Relaxed structures: Ca4Au2Ge

Films of Ca4Au2Ge were cut with (0001) or (10-11) faces. Each has the bulk's composition, and bare surfaces. Indices refer to the conventional cell of the ordered crystal (R-3m). The in-plane lattice was held at the bulk's, and all atoms relaxed.

Ca4Au2Ge (R-3m), relaxed in PBEsol:
{"group": "R-3m", "cell": {"a": 5.023, "c": 24.799}, "sites": [["Au", "6c", 0, 0, 0.2482], ["Ca", "6c", 0, 0, 0.1247], ["Ca", "6c", 0, 0, 0.3753], ["Ge", "3a", 0, 0, 0]]}

The (0001) surface of Ca4Au2Ge (R-3m), 16.5 Å film, relaxed in r2SCAN:
14
Lattice="5.0674 0 0 -2.5337 4.3885 0 0 0 27.4523" pbc="T T F"
Ca 2.534 1.463 6.454
Au 0 0 7.422
Ca 0 2.926 8.536
Ge 2.534 1.463 9.543
Ca 0 0 10.556
Au 0 2.926 11.719
Ca 2.534 1.463 12.654
Ca 0 2.926 14.798
Au 2.534 1.463 15.734
Ca 0 0 16.896
Ge 0 2.926 17.91
Ca 2.534 1.463 18.917
Au 0 0 20.031
Ca 0 2.926 20.998

The (0001) surface of Ca4Au2Ge (R-3m), 16.5 Å film, relaxed in PBEsol:
14
Lattice="5.0229 0 0 -2.5114 4.35 0 0 0 27.4523" pbc="T T F"
Ca 2.511 1.45 6.533
Au 0 0 7.557
Ca 0 2.9 8.583
Ge 2.511 1.45 9.59
Ca 0 0 10.63
Au 0 2.9 11.702
Ca 2.511 1.45 12.68
Ca 0 2.9 14.772
Au 2.511 1.45 15.75
Ca 0 0 16.822
Ge 0 2.9 17.863
Ca 2.511 1.45 18.869
Au 0 0 19.895
Ca 0 2.9 20.919

The (10-11) surface of Ca4Au2Ge (R-3m), 8.6 Å film, relaxed in r2SCAN:
14
Lattice="5.0674 0 0 -2.5337 8.5094 0 0 0 20.5002" pbc="T T F"
Ca 2.534 7.394 6.56
Au 0 1.761 7.34
Ca 0 4.748 7.471
Ge 0 7.767 8.045
Ca 2.534 2.3 8.641
Au 2.534 5.358 9.005
Ca 0 0.026 9.797
Ca 0 6.198 10.703
Au 2.534 0.866 11.495
Ca 2.534 3.924 11.86
Ge 2.534 6.966 12.456
Ca 0 1.475 13.03
Au 0 4.462 13.16
Ca 0 7.339 13.94

The (10-11) surface of Ca4Au2Ge (R-3m), 8.6 Å film, relaxed in PBEsol:
14
Lattice="5.0229 0 0 -2.5114 8.3924 0 0 0 20.5002" pbc="T T F"
Ca 2.511 7.262 6.579
Au 0 1.699 7.382
Ca 0 4.675 7.488
Ge 0 7.681 8.059
Ca 2.511 2.296 8.658
Au 2.511 5.343 9.018
Ca 0 0.039 9.808
Ca 0 6.099 10.692
Au 2.511 0.795 11.482
Ca 2.511 3.842 11.842
Ge 2.511 6.85 12.441
Ca 0 1.463 13.012
Au 0 4.439 13.118
Ca 0 7.268 13.922
